Relaxed structures: In5P3Sb2

In In5P3Sb2, a fraction x of the In atoms was replaced by Al. Every composition used one cell of 10 atoms with 5 of these sites, and the atoms and the lattice relaxed.

In5P3Sb2 (Cm), relaxed in PBE (SIESTA):
{"group": "Cm", "cell": {"a": 14.628, "b": 4.426, "c": 10.849, "beta": 119.52}, "sites": [["In", "2a", 0.098, 0.5, 0.4219], ["In", "2a", 0.2064, 0, 0.8016], ["In", "2a", 0.2809, 0.5, 0.1749], ["In", "2a", 0.4154, 0, 0.6189], ["In", "2a", 0.4988, 0.5, 0.9838], ["P", "2a", 0.1094, 0.5, 0.6681], ["P", "2a", 0.1923, 0, 0.0337], ["P", "2a", 0.4018, 0, 0.8502], ["Sb", "2a", 0.302, 0.5, 0.4516], ["Sb", "2a", 0.495, 0.5, 0.2452]]}

Al2In3P3Sb2 (Cm), relaxed in PBEsol (VASP):
{"group": "Cm", "cell": {"a": 13.977, "b": 4.226, "c": 10.346, "beta": 119.54}, "sites": [["Al", "2a", 0.4062, 0, 0.5843], ["Al", "2a", 0.4986, 0.5, 0.0113], ["In", "2a", 0.0826, 0.5, 0.3744], ["In", "2a", 0.2211, 0, 0.8265], ["In", "2a", 0.2912, 0.5, 0.2029], ["P", "2a", 0.0858, 0.5, 0.129], ["P", "2a", 0.3173, 0.5, 0.9739], ["P", "2a", 0.3911, 0, 0.347], ["Sb", "2a", 0.0003, 0, 0.7536], ["Sb", "2a", 0.2058, 0, 0.5471]]}

Al2In3P3Sb2 (Cm), relaxed in PBE (SIESTA):
{"group": "Cm", "cell": {"a": 14.22, "b": 4.295, "c": 10.518, "beta": 119.52}, "sites": [["Al", "2a", 0.4061, 0, 0.5854], ["Al", "2a", 0.4982, 0.5, 0.01], ["In", "2a", 0.0832, 0.5, 0.3746], ["In", "2a", 0.2202, 0, 0.8256], ["In", "2a", 0.2916, 0.5, 0.2033], ["P", "2a", 0.0851, 0.5, 0.1278], ["P", "2a", 0.3179, 0.5, 0.9737], ["P", "2a", 0.3918, 0, 0.3494], ["Sb", "2a", 0.2065, 0, 0.547], ["Sb", "2a", 0.4995, 0.5, 0.753]]}

Al3In2P3Sb2 (Cm), relaxed in r2SCAN (VASP):
{"group": "Cm", "cell": {"a": 13.877, "b": 4.187, "c": 10.23, "beta": 119.36}, "sites": [["Al", "2a", 0.0971, 0.5, 0.4226], ["Al", "2a", 0.2843, 0.5, 0.1822], ["Al", "2a", 0.4116, 0, 0.611], ["In", "2a", 0.0031, 0, 0.987], ["In", "2a", 0.2045, 0, 0.7984], ["P", "2a", 0.0969, 0.5, 0.6537], ["P", "2a", 0.2063, 0, 0.0514], ["P", "2a", 0.4029, 0, 0.8362], ["Sb", "2a", 0.2984, 0.5, 0.4519], ["Sb", "2a", 0.4949, 0.5, 0.2556]]}

Al3In2P3Sb2 (Cm), relaxed in PBE (SIESTA):
{"group": "Cm", "cell": {"a": 14.043, "b": 4.239, "c": 10.355, "beta": 119.33}, "sites": [["Al", "2a", 0.0971, 0.5, 0.4222], ["Al", "2a", 0.285, 0.5, 0.1834], ["Al", "2a", 0.4108, 0, 0.6098], ["In", "2a", 0.0034, 0, 0.9873], ["In", "2a", 0.2041, 0, 0.7982], ["P", "2a", 0.0963, 0.5, 0.6528], ["P", "2a", 0.207, 0, 0.0525], ["P", "2a", 0.4028, 0, 0.8356], ["Sb", "2a", 0.2982, 0.5, 0.452], ["Sb", "2a", 0.4952, 0.5, 0.2563]]}

Al4InP3Sb2 (Cm), relaxed in PBEsol (VASP):
{"group": "Cm", "cell": {"a": 13.648, "b": 4.119, "c": 10.092, "beta": 119.56}, "sites": [["Al", "2a", 0.0849, 0.5, 0.3803], ["Al", "2a", 0.2203, 0, 0.8207], ["Al", "2a", 0.4061, 0, 0.5845], ["Al", "2a", 0.497, 0.5, 0.0154], ["In", "2a", 0.2913, 0.5, 0.1981], ["P", "2a", 0.0862, 0.5, 0.1457], ["P", "2a", 0.3055, 0.5, 0.9534], ["P", "2a", 0.4, 0, 0.3469], ["Sb", "2a", 0.0089, 0, 0.7601], ["Sb", "2a", 0.1998, 0, 0.5449]]}

Al4InP3Sb2 (Cm), relaxed in PBE (SIESTA):
{"group": "Cm", "cell": {"a": 13.841, "b": 4.173, "c": 10.228, "beta": 119.53}, "sites": [["Al", "2a", 0.0855, 0.5, 0.3811], ["Al", "2a", 0.2193, 0, 0.8193], ["Al", "2a", 0.4061, 0, 0.5856], ["Al", "2a", 0.4966, 0.5, 0.0146], ["In", "2a", 0.2918, 0.5, 0.1983], ["P", "2a", 0.0854, 0.5, 0.1457], ["P", "2a", 0.3052, 0.5, 0.9517], ["P", "2a", 0.4015, 0, 0.3492], ["Sb", "2a", 0.0088, 0, 0.7598], ["Sb", "2a", 0.1999, 0, 0.5445]]}

Al5P3Sb2 (Cm), relaxed in PBEsol (VASP):
{"group": "Cm", "cell": {"a": 13.412, "b": 4.063, "c": 9.96, "beta": 119.51}, "sites": [["Al", "2a", 0.0016, 0, 0.0194], ["Al", "2a", 0.0817, 0.5, 0.3771], ["Al", "2a", 0.2225, 0, 0.8296], ["Al", "2a", 0.2932, 0.5, 0.1979], ["Al", "2a", 0.4022, 0, 0.5747], ["P", "2a", 0.0984, 0.5, 0.1495], ["P", "2a", 0.309, 0.5, 0.969], ["P", "2a", 0.3888, 0, 0.3286], ["Sb", "2a", 0.0055, 0, 0.7558], ["Sb", "2a", 0.1971, 0, 0.5483]]}

Al5P3Sb2 (Cm), relaxed in PBE (SIESTA):
{"group": "Cm", "cell": {"a": 13.58, "b": 4.112, "c": 10.078, "beta": 119.49}, "sites": [["Al", "2a", 0.0014, 0, 0.019], ["Al", "2a", 0.0821, 0.5, 0.3776], ["Al", "2a", 0.2218, 0, 0.8288], ["Al", "2a", 0.2936, 0.5, 0.198], ["Al", "2a", 0.402, 0, 0.5753], ["P", "2a", 0.0984, 0.5, 0.1498], ["P", "2a", 0.3088, 0.5, 0.9686], ["P", "2a", 0.3893, 0, 0.3296], ["Sb", "2a", 0.0054, 0, 0.7554], ["Sb", "2a", 0.1971, 0, 0.5479]]}
